Sr2ZnSi (Amm2)

This crystal was modelled from Sr2InSi (Amm2) by replacing In by Zn.

How was it computed?
We optimised the atoms and lattice with plane-wave r2SCAN in our DFT code, keeping the symmetry. For comparison we relaxed it with the hybrid HSE06 (our DFT code).

Computing times, on virtual CPUs of a shared AMD EPYC server
Method | k-points | One run
r2SCAN (our DFT code) | 8×8×8 | 54 s on 1 CPU
MS2 (GPAW) | 8×8×8 | not given
HSE06 (our DFT code) | 7×7×7 | 54 s on 4 CPUs
HSEsol (our DFT code) | 7×7×7 | 46 s on 4 CPUs
One run is the wall time to compute the 4-atom cell from scratch, at fixed geometry with those k-points, plus any analysis of its bands, orbitals and charges, which differs between methods.

The plasma energy is the unscreened one, from the bands' slopes on the Fermi surface, which was sampled on a fine grid of its own, and not on the k-mesh. It is not the plasmon's energy, which is shifted by transitions between bands. Among metals that have been measured, Drude fits to optical data mostly come within 10% of such values for simple and noble metals. They are up to about 40% lower for transition metals and their compounds, and lower still for strongly correlated ones. The mean over directions is a root mean square. The product ρλ of resistivity and mean free path follows from the Fermi surface alone, which was sampled on a fine grid of its own, and not on the k-mesh. It assumes one mean free path λ for all electrons, and gives neither ρ nor λ by itself. The smaller it is, the less resistivity a thin film's or wire's surfaces add. As a guide to real films it is rough: among metals that have been measured, fits to resistivity against thickness match it for some, and are larger for most, at times tenfold. The mean over directions is a harmonic one. HSE06 tends to make a metal's bands too wide and its moments too large, so a GGA is often nearer to measurement.

Where are the atoms?
The crystal is orthorhombic (Amm2). Its primitive cell in JSON:
{"lattice_angstrom": [[4.3328, 0.0, 0.0], [0.0, 2.3296, 5.8895], [0.0, -2.3296, 5.8895]], "species": ["Si", "Sr", "Sr", "Zn"], "fractional": [[0.5, 0.4214, 0.4214], [0.0, 0.9996, 0.9996], [0.5, 0.7177, 0.7177], [0.0, 0.3098, 0.3098]]}

What does the calculation predict?
Property | Method and value
Formation energy (eV/atom) | r2SCAN gives −0.375, HSE06 gives −0.310
Volume per atom (Å³) | r2SCAN gives 29.72, HSE06 gives 30.22
Drude plasma energy (mean over directions), in eV | r2SCAN gives 1.85
Resistivity times mean free path, ρλ (mean over directions), in 10⁻¹⁶ Ω m² | r2SCAN gives 37.5

It has no band gap in r2SCAN. It has none in HSE06 or HSEsol either. LDA in the program VASP disagrees on the volume per atom, giving 27.59 Å³.

What is known of its stability?
At 0 K, r2SCAN finds no imaginary vibration in a supercell of 108 atoms.